Rh3Co5 (I-4m2)

This crystal was modelled from Rh3Pt5 (I-4m2) by replacing Pt by Ir, then replacing Ir by Co.

VASP relaxed the cell in PBEsol, with PBE PAW potentials (Co, Rh_pv), a 500 eV cutoff, Gaussian smearing of 0.1 eV. That geometry also served for r2SCAN (GPAW) and rMS-RPBEl (VASP). A copy was also relaxed with the machine-learned potential PET-OMat-S.

Computing times, on virtual CPUs of a shared AMD EPYC server
Method | k-points | One run
PBEsol (VASP) | 10×10×10 | not given
r2SCAN (GPAW) | 10×10×10 | 70 min on 8 CPUs
rMS-RPBEl (VASP) | 10×10×10 | not given
PET-OMat-S | n/a | under 1 s on 1 CPU
PBEsol+DMFT (w2dynamics) | 10×10×10 | not given
One run is the wall time to compute the 8-atom cell from scratch, at fixed geometry with those k-points, plus any analysis of its bands, orbitals and charges, which differs between methods. DMFT's k-points and times are for primitive cells, which can have fewer atoms, and one run covers its bands and all the iterations of its loop.

rMS-RPBEl is a regularised meta-GGA “made simple”, meant for molecules on metals. The density of states is a broadened average over interpolated bands, and can be 20% or more from the value at the Fermi level itself. The spins were started parallel, and another order may lie lower.

Tetragonal, I-4m2 (No. 119), with a = 3.594 Å, c = 14.476 Å
Rh 2a (0, 0, 0), 4f (0, 1/2, 0.1287)
Co 2b (0, 0, 1/2), 4e (0, 0, 0.2500), 4f (1/2, 0, 0.1292)

Formation energy (eV/atom): PBEsol gives 0.074, PET-OMat-S gives 0.060
Spin moment per atom (μB): PBEsol gives 1.13, r2SCAN gives 1.61, rMS-RPBEl gives 1.44
Volume per atom (Å³): PBEsol gives 11.69, PET-OMat-S gives 12.21
Bulk modulus (GPa): PET-OMat-S gives 87
Density of states at E_F (states/eV per atom): PBEsol gives 1.50, r2SCAN gives 0.83, rMS-RPBEl gives 0.97

It has no band gap in PBEsol, and the states at the Fermi level are mainly Co d and Rh d. Dynamical mean-field theory (PBEsol+DMFT in w2dynamics; U = 7.3 eV and J = 0.88 eV on Co d; U = 4.5 eV and J = 0.67 eV on Rh d) describes the paramagnet at 600 K. Such results depend on U and J. The paramagnet is a Fermi liquid. It has a mass enhancement of 2.0 and unscreened d moments of up to 0.7 μB.

At 0 K, PET-OMat-S finds no imaginary vibration in a supercell of 32 atoms. In PBEsol it is unstable against its elements.